Computed properties of Sr7CaSn8O24 (Pm-3m)

Sr7CaSn8O24 was derived from Sr7CaTi8O24 (Pm-3m) by replacing Ti by Sn.

Method
PBE: plane-wave DFT (VASP), gave the structure
MACE-MPA-0: machine-learned potential, relaxed for itself

Computing times, on virtual CPUs of a shared server
Method | k-points | One run
PBE (VASP) | 3×3×3 | 5 min on 6 CPUs
MACE-MPA-0 | n/a | 1.2 s on 1 CPU
One run is the wall time to compute the 40-atom cell from scratch, at fixed geometry with those k-points, plus any analysis of its bands, orbitals and charges, which differs between methods.

A machine-learned potential finds that this structure, once disturbed, distorts and gains at least 60 meV per atom.

Properties
Property | Method and value
Band gap (eV) | PBE gives 1.01
Formation energy (eV/atom) | PBE gives −2.162, MACE-MPA-0 gives −2.326
Volume per atom (Å³) | PBE gives 13.85, MACE-MPA-0 gives 13.82
Harmonic-mean electron mass (m_e) | PBE gives 0.179

In PBE the gap is direct; the valence edge is mainly O p; the conduction edge is mainly Sn s and O s.

Stability
At 0 K, MACE-MPA-0 finds it unstable, with imaginary vibration at the zone centre (down to 186i cm⁻¹).

Structure
The crystal is cubic, Pm-3m (No. 221), with a = 8.212 Å. Its sites are O 12j (0.252, 0.252, 1/2), 12i (0, 0.250, 0.250); Ca 1b (1/2, 1/2, 1/2); Sn 8g (0.251, 0.251, 0.251); Sr 3c (0, 1/2, 1/2), 3d (0, 0, 1/2), 1a (0, 0, 0). Sn has 6 O at 2.05 to 2.06 Å.